Relaxed structures: HfN

Biaxial strain was applied to HfN in the (111) plane. Positive strain is tensile. The atoms and the rest of the lattice relaxed, so that the only stress is the imposed one.

HfN (Fm-3m), +1.2% biaxial strain in the (111) plane, relaxed in PBEsol (GPAW):
{"group": "R-3m", "cell": {"a": 3.225, "c": 7.717}, "sites": [["Hf", "3a", 0, 0, 0], ["N", "3b", 0, 0, 0.5]]}

HfN (Fm-3m), +2.4% biaxial strain in the (111) plane, relaxed in PBEsol (GPAW):
{"group": "R-3m", "cell": {"a": 3.263, "c": 7.638}, "sites": [["Hf", "3a", 0, 0, 0], ["N", "3b", 0, 0, 0.5]]}

HfN (Fm-3m), +3.6% biaxial strain in the (111) plane, relaxed in PBEsol (GPAW):
{"group": "R-3m", "cell": {"a": 3.302, "c": 7.569}, "sites": [["Hf", "3a", 0, 0, 0], ["N", "3b", 0, 0, 0.5]]}

HfN (Fm-3m), +3.6% biaxial strain in the (111) plane, other dimensions held, relaxed in PBEsol (GPAW):
{"group": "R-3m", "cell": {"a": 3.302, "c": 7.806}, "sites": [["Hf", "3a", 0, 0, 0], ["N", "3b", 0, 0, 0.5]]}
